Computed properties of LiAgPb2Br6 (R3)

This crystal was derived from LiAgPb2Cl6 (R3) by replacing Cl by Br.

r2SCAN: meta-GGA DFT (our DFT code), gave the structure
HSE06: hybrid DFT (VASP), at the r2SCAN geometry
PBEsol: plane-wave DFT (our DFT code), relaxed for itself

Computing times, on virtual CPUs of a shared AMD EPYC server
Method | k-points | One run
r2SCAN (our DFT code) | 5×5×5 | 90 s on 1 CPU
PBEsol (our DFT code) | 5×5×5 | 55 s on 1 CPU
SCAN (VASP) | 5×5×5 | not given
TASK (VASP) | 5×5×5 | not given
PBE0-1/3 (VASP) | 3×3×3 | not given
HSE06 (VASP) | 3×3×3 | not given
HSE06+BSE (VASP) | 4×4×4 | not given
One run is the wall time to compute the 10-atom cell from scratch, at fixed geometry with those k-points, plus any analysis of its bands, orbitals and charges, which differs between methods. The time of a method with +BSE in its name includes its semilocal bands and screening, but not the run whose gap it borrows.

Spin-orbit coupling is left out of the properties listed below, though the crystal holds Pb. The formation energy's elemental references include the Br2 molecule.

Property | Method and value
Band gap (eV) | r2SCAN gives 3.39, HSE06 gives 3.99, PBEsol gives 2.83
Formation energy (eV/atom) | r2SCAN gives −1.174, PBEsol gives −1.016
Volume per atom (Å³) | r2SCAN gives 31.02, PBEsol gives 29.69
Mean static permittivity | r2SCAN gives 18.0, PBEsol gives 16.6
Bulk modulus (GPa) | PBEsol gives 25

In r2SCAN the gap is nearly direct; the valence edge is mainly Br p and Ag d; the conduction edge is mainly Pb p. PBE0-1/3 typically makes a semiconductor's gap 1.1 eV too wide. The hybrid PBE0-1/3 in the program VASP disagrees on the band gap, giving 5.16 eV. Excitons were added by the Bethe-Salpeter equation (HSE06+BSE, in VASP), on r2SCAN bands moved rigidly to the gap of HSE06. In tests, such excitons' binding energies lay 10 to 90% above those of published calculations. The ions are held still. In a polar crystal their screening weakens the real binding, at times severalfold if it is well under 1 eV. The equation's k-mesh and limited bands can put its refractive index 5% off, or 10% near the absorption edge. HSE06's gap is often 1 to 3 eV too narrow in a wide-gap crystal, and about 1 eV in a thin film, which puts the excitons too low by as much, and an index up to 15% too high. In HSE06+BSE, the lowest direct exciton's binding energy is 0.64 eV, the lowest bright exciton's energy is 3.36 eV and the mean refractive index at 589 nm is 2.42. The binding energy counts from the smallest direct gap, and that exciton is bright.

At 0 K, r2SCAN finds no imaginary vibration at the zone centre.

data_LiAgPb2Br6
_symmetry_space_group_name_H-M 'R3'
_symmetry_Int_Tables_number 146
_cell_length_a 7.398
_cell_length_b 7.398
_cell_length_c 19.631
_cell_angle_alpha 90
_cell_angle_beta 90
_cell_angle_gamma 120
loop_
_atom_site_label
_atom_site_fract_x
_atom_site_fract_y
_atom_site_fract_z
Li1 0 0 0.0025
Br1 0.0017 0.3812 0.2649
Br2 0.2799 0.3148 0.096
Ag1 0 0 0.5021
Pb1 0 0 0.1996
Pb2 0 0 0.6971